IrPdNi5 (Imm2)

IrPdNi5 was built from CoPdNi5 (Imm2; itself made from Ni by substitution) by replacing Co by Ir.

How was it computed?
We optimised the atoms and lattice with plane-wave PBEsol in VASP, keeping the symmetry. We then ran r2SCAN (VASP) on the result. For comparison we relaxed it with the machine-learned potential PET-OMat-S.

Computing times, on virtual CPUs of a shared Intel Xeon server
Method | k-points | One run
PBEsol (VASP) | 14×14×14 | not given
r2SCAN (VASP) | 14×14×14 | not given
PET-OMat-S | n/a | under 1 s on 1 CPU
PBEsol+DMFT (w2dynamics) | 14×14×14 | 22 min on 16 CPUs
One run is the wall time to compute the 7-atom cell from scratch, at fixed geometry with those k-points, plus any analysis of its bands, orbitals and charges, which differs between methods. DMFT's k-points and times are for primitive cells, which can have fewer atoms, and one run covers its bands and all the iterations of its loop.

The density of states is a broadened average over interpolated bands, and can be 20% or more from the value at the Fermi level itself. The spins were started parallel, and another order may lie lower.

What does the calculation predict?
Property | PBEsol | PET-OMat-S | r2SCAN
Formation energy (eV/atom) | 0.083 | 0.073 | n/a
Spin moment per atom (μB) | 0.48 | n/a | 0.64
Volume per atom (Å³) | 11.67 | 12.10 | n/a
Bulk modulus (GPa) | n/a | 207 | n/a
Density of states at E_F (states/eV per atom) | 1.67 | n/a | 1.21

It has no band gap in PBEsol, and the states at the Fermi level are mainly Ni d. Dynamical mean-field theory (PBEsol+DMFT in w2dynamics; U = 8.5 eV and J = 0.93 eV on Ni d; U = 5.1 eV and J = 0.7 eV on Pd d) describes the paramagnet at 600 K. Such results depend on U and J. The paramagnet is a Fermi liquid. It has a mass enhancement of 2.1 and no large unscreened d moment.

What is known of its stability?
At 0 K, PET-OMat-S finds no imaginary vibration in a supercell of 56 atoms. In PBEsol it is unstable against its elements.

Where are the atoms?
The crystal is orthorhombic (Imm2). Its primitive cell in extended XYZ format, in Å:
7
Lattice="-2.5759 0 0 0 3.5271 0 1.2879 -1.7635 -8.9917" pbc="T T T"
Ir -1.288 1.764 -3.699
Ni 0 0 -0.001
Ni -1.288 1.764 -1.193
Ni 0 0 -2.44
Ni -1.288 1.764 -6.605
Ni 0 0 -7.803
Pd 0 0 -5.235